Ti3Ni13 (P-6m2)

The starting structure is a calculated one from the Alexandria database (agm005533155).

How was it computed?
The DFT code relaxed the cell in PBEsol, with the DFT code's soft PAW datasets, plane waves to 420 eV, Gaussian smearing of 0.1 eV. A copy was also relaxed with the machine-learned potential PET-OMat-S, r2SCAN and the hybrid HISS.

Computing times, on virtual CPUs of a shared AMD EPYC server
Method | k-points | One run
PBEsol | 7×7×4 | 1.7 min on 2 CPUs
r2SCAN | 7×7×4 | 95 s on 2 CPUs
HISS | 7×7×4 | 2.8 min on 16 CPUs
PET-OMat-S | n/a | under 1 s on 1 CPU
One run is the wall time to compute the 16-atom cell from scratch, at fixed geometry with those k-points, plus any analysis of its bands, orbitals and charges, which differs between methods.

HISS tends to make a metal's bands too wide and its moments too large, so a GGA is often nearer to measurement. HISS is a doubly range-separated hybrid on PBE, with exact exchange only at middle range. The density of states is a broadened average over interpolated bands, and can be 20% or more from the value at the Fermi level itself. The spins were started parallel, and another order may lie lower. The k-mesh alone can make changes of about 3% in the density of states, so its trend here is hardly resolved.

Where are the atoms?
The crystal is hexagonal, P-6m2 (No. 187), with a = 5.004 Å, c = 8.160 Å. Its sites are Ti 1e (2/3, 1/3, 0), 2g (0, 0, 0.249); Ni 1d (1/3, 2/3, 1/2), 3j (0.1721, 0.3441, 0), 3k (0.3435, 0.1717, 1/2), 6n (0.0036, 0.5018, 0.252).

What does the calculation predict?
Property | Method and value
Formation energy (eV/atom) | PBEsol gives −0.353, PET-OMat-S gives −0.339
Bulk modulus (GPa) | PBEsol gives 217, PET-OMat-S gives 195
Density of states within 0.4 eV of E_F (states/eV per atom) | PBEsol gives 1.07, r2SCAN gives 0.79, HISS gives 0.23
Shear modulus (GPa) | PBEsol gives 94, PET-OMat-S gives 83

The hybrid HSE06 in a DFT program has no result, as its electronic state failed the program's own checks.

What is known of its stability?
At 0 K, PBEsol finds no imaginary vibration at the zone centre.